Relaxed structures: GdFeC2

Films of GdFeC2 were cut with (010) or (110) faces. Each has the bulk's composition, and bare surfaces. The in-plane lattice was held at the bulk's, and all atoms relaxed.

GdFeC2 (Amm2), spin-polarized, relaxed in PBEsol (doubtful):
{"group": "Amm2", "cell": {"a": 3.672, "b": 4.508, "c": 5.824}, "sites": [["C", "4e", 0.5, 0.1558, 0.2921], ["Fe", "2b", 0.5, 0, 0.607], ["Gd", "2a", 0, 0, 0.9987]]}

GdFeC2 (Amm2), spin-polarized, relaxed in r2SCAN (doubtful):
{"group": "Amm2", "cell": {"a": 3.713, "b": 4.544, "c": 5.997}, "sites": [["C", "4e", 0.5, 0.1547, 0.2925], ["Fe", "2b", 0.5, 0, 0.6005], ["Gd", "2a", 0, 0, 0.0044]]}

The (010) surface of GdFeC2 (Amm2), 13.5 Å film, spin-polarized, relaxed in PBEsol (doubtful):
24
Lattice="5.8244 0 0 0 3.6718 0 0 0 25.6758" pbc="T T F"
C 1.225 1.836 6.611
Gd 2.847 0 7.157
Fe 5.292 1.836 7.244
C 1.308 1.836 7.98
C 4.09 1.836 8.715
Gd 5.82 0 9.471
Fe 2.306 1.836 9.495
C 4.126 1.836 10.142
C 1.185 1.836 11.015
Gd 2.895 0 11.714
Fe 5.176 1.836 11.707
C 1.184 1.836 12.422
C 4.096 1.836 13.253
Gd 5.807 0 13.962
Fe 2.264 1.836 13.969
C 4.097 1.836 14.661
C 1.213 1.836 15.534
Gd 2.908 0 16.204
Fe 5.219 1.836 16.181
C 1.177 1.836 16.961
C 4.22 1.836 17.695
Fe 2.38 1.836 18.432
Gd 5.759 0 18.519
C 4.138 1.836 19.064

The (010) surface of GdFeC2 (Amm2), 13.5 Å film, spin-polarized, relaxed in r2SCAN:
24
Lattice="5.9968 0 0 0 3.7133 0 0 0 25.6758" pbc="T T F"
C 1.243 1.857 6.613
Fe 5.413 1.857 7.138
Gd 2.894 0 7.157
C 1.342 1.857 7.962
C 4.217 1.857 8.671
Gd 5.978 0 9.443
Fe 2.402 1.857 9.472
C 4.259 1.857 10.097
C 1.238 1.857 11.019
Gd 2.961 0 11.712
Fe 5.387 1.857 11.669
C 1.23 1.857 12.421
C 4.228 1.857 13.255
Gd 5.96 0 13.964
Fe 2.389 1.857 14.007
C 4.236 1.857 14.657
C 1.26 1.857 15.579
Gd 2.979 0 16.233
Fe 5.401 1.857 16.204
C 1.218 1.857 17.005
C 4.341 1.857 17.714
Gd 5.892 0 18.518
Fe 2.415 1.857 18.538
C 4.241 1.857 19.063
